Relaxed structures: V6Ni3Pt

In V6Ni3Pt at 8 GPa, every V atom was replaced by Cr or Nb. Each began in the structure of V6Ni3Pt, and the atoms and the lattice relaxed at 8 GPa within its symmetry.

V6Ni3Pt (Amm2), at 8 GPa, relaxed in SG4 (VASP):
{"group": "Amm2", "cell": {"a": 3.564, "b": 3.515, "c": 19.029}, "sites": [["Ni", "2a", 0, 0, 0.4025], ["Ni", "2b", 0.5, 0, 0.0957], ["Ni", "2b", 0.5, 0, 0.9023], ["Pt", "2a", 0, 0, 0.597], ["V", "2a", 0, 0, 0.1989], ["V", "2a", 0, 0, 0.8061], ["V", "2a", 0, 0, 0.9959], ["V", "2b", 0.5, 0, 0.3065], ["V", "2b", 0.5, 0, 0.4963], ["V", "2b", 0.5, 0, 0.6988]]}

Cr6Ni3Pt (Amm2), at 8 GPa, relaxed in r2SCAN (VASP):
{"group": "Amm2", "cell": {"a": 3.411, "b": 3.406, "c": 19.119}, "sites": [["Cr", "2a", 0, 0, 0.2007], ["Cr", "2a", 0, 0, 0.8052], ["Cr", "2a", 0, 0, 0.9956], ["Cr", "2b", 0.5, 0, 0.3051], ["Cr", "2b", 0.5, 0, 0.4955], ["Cr", "2b", 0.5, 0, 0.7008], ["Ni", "2a", 0, 0, 0.3997], ["Ni", "2b", 0.5, 0, 0.099], ["Ni", "2b", 0.5, 0, 0.9001], ["Pt", "2a", 0, 0, 0.5984]]}

Cr6Ni3Pt (Amm2), at 8 GPa, relaxed in PBEsol (VASP):
{"group": "Amm2", "cell": {"a": 3.415, "b": 3.408, "c": 18.901}, "sites": [["Cr", "2a", 0, 0, 0.2006], ["Cr", "2a", 0, 0, 0.8052], ["Cr", "2a", 0, 0, 0.9955], ["Cr", "2b", 0.5, 0, 0.3051], ["Cr", "2b", 0.5, 0, 0.4955], ["Cr", "2b", 0.5, 0, 0.7007], ["Ni", "2a", 0, 0, 0.3996], ["Ni", "2b", 0.5, 0, 0.0993], ["Ni", "2b", 0.5, 0, 0.9], ["Pt", "2a", 0, 0, 0.5985]]}

Cr6Ni3Pt (Amm2), at 8 GPa, relaxed in SG4 (VASP):
{"group": "Amm2", "cell": {"a": 3.418, "b": 3.413, "c": 18.921}, "sites": [["Cr", "2a", 0, 0, 0.2005], ["Cr", "2a", 0, 0, 0.8052], ["Cr", "2a", 0, 0, 0.9957], ["Cr", "2b", 0.5, 0, 0.305], ["Cr", "2b", 0.5, 0, 0.4956], ["Cr", "2b", 0.5, 0, 0.7006], ["Ni", "2a", 0, 0, 0.3996], ["Ni", "2b", 0.5, 0, 0.0992], ["Ni", "2b", 0.5, 0, 0.9001], ["Pt", "2a", 0, 0, 0.5985]]}

Nb6Ni3Pt (Amm2), at 8 GPa, relaxed in r2SCAN (VASP):
{"group": "Amm2", "cell": {"a": 4.03, "b": 3.631, "c": 20.174}, "sites": [["Nb", "2a", 0, 0, 0.1953], ["Nb", "2a", 0, 0, 0.8104], ["Nb", "2a", 0, 0, 0.9948], ["Nb", "2b", 0.5, 0, 0.3111], ["Nb", "2b", 0.5, 0, 0.4965], ["Nb", "2b", 0.5, 0, 0.6943], ["Ni", "2a", 0, 0, 0.4042], ["Ni", "2b", 0.5, 0, 0.0942], ["Ni", "2b", 0.5, 0, 0.9042], ["Pt", "2a", 0, 0, 0.5951]]}

Nb6Ni3Pt (Amm2), at 8 GPa, relaxed in PBEsol (VASP):
{"group": "Amm2", "cell": {"a": 3.992, "b": 3.62, "c": 20.022}, "sites": [["Nb", "2a", 0, 0, 0.1953], ["Nb", "2a", 0, 0, 0.8103], ["Nb", "2a", 0, 0, 0.9948], ["Nb", "2b", 0.5, 0, 0.3111], ["Nb", "2b", 0.5, 0, 0.4966], ["Nb", "2b", 0.5, 0, 0.6942], ["Ni", "2a", 0, 0, 0.4041], ["Ni", "2b", 0.5, 0, 0.0943], ["Ni", "2b", 0.5, 0, 0.9042], ["Pt", "2a", 0, 0, 0.5952]]}

Nb6Ni3Pt (Amm2), at 8 GPa, relaxed in SG4 (VASP):
{"group": "Amm2", "cell": {"a": 3.992, "b": 3.625, "c": 20.02}, "sites": [["Nb", "2a", 0, 0, 0.1952], ["Nb", "2a", 0, 0, 0.8103], ["Nb", "2a", 0, 0, 0.9949], ["Nb", "2b", 0.5, 0, 0.311], ["Nb", "2b", 0.5, 0, 0.4966], ["Nb", "2b", 0.5, 0, 0.6942], ["Ni", "2a", 0, 0, 0.4041], ["Ni", "2b", 0.5, 0, 0.0944], ["Ni", "2b", 0.5, 0, 0.9042], ["Pt", "2a", 0, 0, 0.5952]]}
